Crystal record: CaInNO (Pca21)

This crystal was built from ZnGaNO (Pca21) by replacing Zn by Ca, then replacing Ga by In.

How was it computed?
We optimised the atoms and lattice with plane-wave HSE06 in VASP, keeping the symmetry. We then ran mBJ (VASP) on the result. For comparison we relaxed it with r2SCAN (VASP) and the machine-learned potential SevenNet-l3i5.

Computing times, on virtual CPUs of a shared Intel Xeon server
Method | k-points | One run
HSE06 (VASP) | 3×3×3 | 33 min on 16 CPUs
r2SCAN (VASP) | 4×4×5 | 4.1 min on 4 CPUs
mBJ (VASP) | 4×4×5 | 13 min on 2 CPUs
HSE12 (VASP) | 2×2×3 | 5.3 min on 16 CPUs
SevenNet-l3i5 | n/a | under 1 s on 1 CPU
One run is the wall time to compute the 16-atom cell from scratch, at fixed geometry with those k-points, plus any analysis of its bands, orbitals and charges, which differs between methods. Semilocal runs correct the energies, forces and stresses of HSE06 (VASP) for a coarse k-mesh, and a single run's time leaves them out.

The HSE06 k-mesh is coarse, which can put its gap about 0.05 eV off.

What does the calculation predict?
Property | Method and value
Band gap (eV) | HSE06 gives 2.01, r2SCAN gives 1.33, mBJ gives 2.38
Formation energy (eV/atom) | HSE06 gives −1.346, r2SCAN gives −1.510, SevenNet-l3i5 gives −1.303
Volume per atom (Å³) | HSE06 gives 16.66, r2SCAN gives 16.76, SevenNet-l3i5 gives 17.09
Bulk modulus (GPa) | SevenNet-l3i5 gives 88
Harmonic-mean electron mass (m_e) | r2SCAN gives 0.277

TASK in the program VASP has no result, as it failed a test of convergence.

What is known of its stability?
At 0 K, SevenNet-l3i5 finds no imaginary vibration in a supercell of 64 atoms.

Where are the atoms?
Orthorhombic, Pca21 (No. 29), with a = 6.347 Å, b = 7.281 Å, c = 5.769 Å
N 4a (0.097, 0.613, 0.364)
O 4a (0.070, 0.135, 0.400)
Ca 4a (0.085, 0.132, 0.004)
In 4a (0.412, 0.610, 0.494)

Ca has 1 N at 2.33 and 3 O at 2.26 to 2.29 Å; In has 3 N at 2.13 to 2.14 and 1 O at 2.17 Å.